Relaxed structures: WMoS4

One point defect at a time was put into strained WMoS4: S vacancy (next to 3 Mo); S interstitial; Mo interstitial. The perfect cell has 24 atoms. Its lattice was held, and the atoms relaxed.

WMoS4 (P-6m2), under -3% of biaxial strain in the (0001) plane, relaxed in PBE+D3(BJ) (VASP):
{"group": "P-6m2", "cell": {"a": 3.056, "c": 12.226}, "sites": [["Mo", "1a", 0, 0, 0], ["S", "2g", 0, 0, 0.3682], ["S", "2i", "2/3", "1/3", 0.1307], ["W", "1f", "2/3", "1/3", 0.5]]}

A neutral S vacancy (next to 3 Mo) in WMoS4 (P-6m2), under -3% of biaxial strain in the (0001) plane, 24-atom cell, relaxed in PBE+D3(BJ) (VASP):
{"group": "P3m1", "cell": {"a": 6.113, "c": 12.226}, "sites": [["Mo", "1b", "1/3", "2/3", 0.9987], ["Mo", "3d", 0.3262, 0.1631, 0.9997], ["S", "1a", 0, 0, 0.1306], ["S", "1b", "1/3", "2/3", 0.369], ["S", "1b", "1/3", "2/3", 0.6326], ["S", "3d", 0.0013, 0.5006, 0.8689], ["S", "3d", 0.3326, 0.1663, 0.6326], ["S", "3d", 0.3336, 0.1668, 0.3689], ["S", "3d", 0.5029, 0.0058, 0.1286], ["W", "1a", 0, 0, 0.5005], ["W", "3d", 0.5, 0.0001, 0.5009]]}

A neutral S interstitial in WMoS4 (P-6m2), under -3% of biaxial strain in the (0001) plane, 24-atom cell, relaxed in PBE+D3(BJ) (VASP):
25
Lattice="3.0564 -5.2938 0 3.0564 5.2938 0 0 0 12.2257" pbc="T T T"
Mo 3.816 0.449 0.21
Mo 2.317 -2.216 0.265
Mo 0.759 0.484 0.265
Mo 2.259 3.08 0.27
S 0.765 -1.312 1.812
S 3.816 -1.293 1.823
S 2.307 1.32 1.823
S 5.328 1.322 1.826
S 2.322 -0.413 4.247
S 5.404 -0.427 4.242
S 3.851 2.263 4.242
S 3.871 -3.049 4.252
W 2.335 -2.192 5.832
W 0.788 0.488 5.832
W 3.886 0.49 5.788
W 2.333 3.122 5.865
S 2.377 -0.382 7.318
S 5.371 -0.387 7.448
S 3.869 2.213 7.448
S 3.857 -3.056 7.481
S 1.44 -0.923 9.214
S 2.298 -3.957 10.845
S 3.816 -1.333 10.854
S 2.273 1.34 10.854
S 3.801 3.97 11.038

A neutral Mo interstitial in WMoS4 (P-6m2), under -3% of biaxial strain in the (0001) plane, 24-atom cell, spin-polarized, relaxed in PBE+D3(BJ) (VASP):
{"group": "P3m1", "cell": {"a": 6.113, "c": 12.226}, "sites": [["Mo", "1b", "1/3", "2/3", 0.0068], ["Mo", "1b", "1/3", "2/3", 0.7573], ["Mo", "3d", 0.3234, 0.1617, 0.0092], ["S", "1a", 0, 0, 0.1435], ["S", "1a", 0, 0, 0.8746], ["S", "1c", "2/3", "1/3", 0.3653], ["S", "1c", "2/3", "1/3", 0.636], ["S", "3d", 0.0025, 0.5013, 0.1377], ["S", "3d", 0.1609, 0.3218, 0.6338], ["S", "3d", 0.1675, 0.335, 0.3705], ["S", "3d", 0.5067, 0.0135, 0.876], ["W", "1b", "1/3", "2/3", 0.5021], ["W", "3d", 0.342, 0.171, 0.5007]]}
